Relaxed structures: Na2H2SbI

In Na2H2SbI, every Sb atom was replaced by N, As or Bi. Each began in the structure of Na2H2SbI, and the atoms and the lattice relaxed within its symmetry.

Na2H2AsI (Pm), held on the lattice of Na2H2SbI, relaxed in PBE (VASP):
{"group": "Pm", "cell": {"a": 5.075, "b": 4.167, "c": 6.851, "beta": 97.92}, "sites": [["As", "1a", 0.7742, 0, 0.6127], ["H", "1a", 0.9731, 0, 0.8059], ["H", "1b", 0.7887, 0.5, 0.6237], ["I", "1b", 0.33, 0.5, 0.1448], ["Na", "1a", 0.837, 0, 0.1649], ["Na", "1b", 0.2971, 0.5, 0.648]]}
